Tetragonal BeAg2SiSe4 from first principles

The starting structure is a calculated one from the Alexandria database (agm004786013).

How was it computed?
r2SCAN: meta-GGA DFT (our DFT code), gave the structure
PBEsol: plane-wave DFT (our DFT code), relaxed for itself
PET-OMat-S: machine-learned potential, relaxed for itself

Computing times, on virtual CPUs of a shared AMD EPYC server
Method | k-points | One run
r2SCAN (our DFT code) | 6×6×6 | 89 s on 1 CPU
r2SCAN (GPAW) | 6×6×6 | not given
PBEsol (our DFT code) | 6×6×6 | 54 s on 1 CPU
r2SCAN+rVV10 (our DFT code) | 6×6×6 | 53 s on 1 CPU
OFR2 (VASP) | 6×6×6 | not given
r2SCANh (our DFT code) | 2×2×2 | 46 s on 1 CPU
HSE06 (our DFT code) | 2×2×2 | 34 s on 1 CPU
r2SCANh (VASP) | 3×3×3 | not given
HSE06 (VASP) | 3×3×3 | not given
PET-OMat-S | n/a | under 1 s on 1 CPU
One run is the wall time to compute the 8-atom cell from scratch, at fixed geometry with those k-points, plus any analysis of its bands, orbitals and charges, which differs between methods. Semilocal runs correct the energies, forces and stresses of r2SCANh (our DFT code) and HSE06 (our DFT code) for a coarse k-mesh, and a single run's time leaves them out.

Where are the atoms?
{"space_group": "I-4 (No. 82)", "abc_angstrom": [5.907, 5.907, 10.244], "angles": [90, 90, 90], "sites": [["Be", "2b", 0, 0, 0.5], ["Si", "2c", 0, 0.5, 0.25], ["Se", "8g", 0.1947, 0.2484, 0.3781], ["Ag", "2a", 0, 0, 0], ["Ag", "2d", 0.5, 0, 0.25]]}

Be has 4 Se at 2.24 Å; Si has 4 Se at 2.29 Å; Ag has 4 Se at 2.65 to 2.67 Å.

What is known of its stability?
At 0 K, PBEsol finds no imaginary vibration at the zone centre.

What does the calculation predict?
Property | r2SCAN | PBEsol | PET-OMat-S
Formation energy (eV/atom) | −0.483 | −0.374 | −0.400
Bulk modulus (GPa) | n/a | 66 | 56
Shear modulus (GPa) | n/a | 20 | 20